Relaxed structures: Fe4Ni3

Biaxial strain was applied to Fe4Ni3 in the (001) plane. Positive strain is tensile. Indices refer to the conventional cell of the ordered crystal (Immm). On the cubic axes of the simpler crystal in which Fe and Ni aren't told apart, (001) is of the type {110}. The atoms and the rest of the lattice relaxed, so that the only stress is the imposed one.

Fe4Ni3 (Immm), -1.2% biaxial strain in the (001) plane, spin-polarized, relaxed in PBEsol (VASP):
{"group": "Immm", "cell": {"a": 2.447, "b": 3.456, "c": 17.679}, "sites": [["Fe", "4i", 0, 0, 0.2871], ["Fe", "4i", 0, 0, 0.43], ["Ni", "2a", 0, 0, 0], ["Ni", "4i", 0, 0, 0.1415]]}

Fe4Ni3 (Immm), -2.4% biaxial strain in the (001) plane, spin-polarized, relaxed in PBEsol (VASP):
{"group": "Immm", "cell": {"a": 2.418, "b": 3.414, "c": 17.841}, "sites": [["Fe", "4i", 0, 0, 0.2871], ["Fe", "4i", 0, 0, 0.4301], ["Ni", "2a", 0, 0, 0], ["Ni", "4i", 0, 0, 0.1413]]}

Fe4Ni3 (Immm), -3.6% biaxial strain in the (001) plane, spin-polarized, relaxed in PBEsol (VASP):
{"group": "Immm", "cell": {"a": 2.388, "b": 3.372, "c": 18.027}, "sites": [["Fe", "4j", 0, 0.5, 0.0699], ["Fe", "4j", 0, 0.5, 0.2129], ["Ni", "2b", 0, 0.5, 0.5], ["Ni", "4j", 0, 0.5, 0.359]]}

Fe4Ni3 (Immm), -3.6% biaxial strain in the (001) plane, other dimensions held, spin-polarized, relaxed in PBEsol (VASP):
{"group": "Immm", "cell": {"a": 2.388, "b": 3.372, "c": 17.541}, "sites": [["Fe", "4i", 0, 0, 0.2868], ["Fe", "4i", 0, 0, 0.4299], ["Ni", "2a", 0, 0, 0], ["Ni", "4i", 0, 0, 0.1415]]}
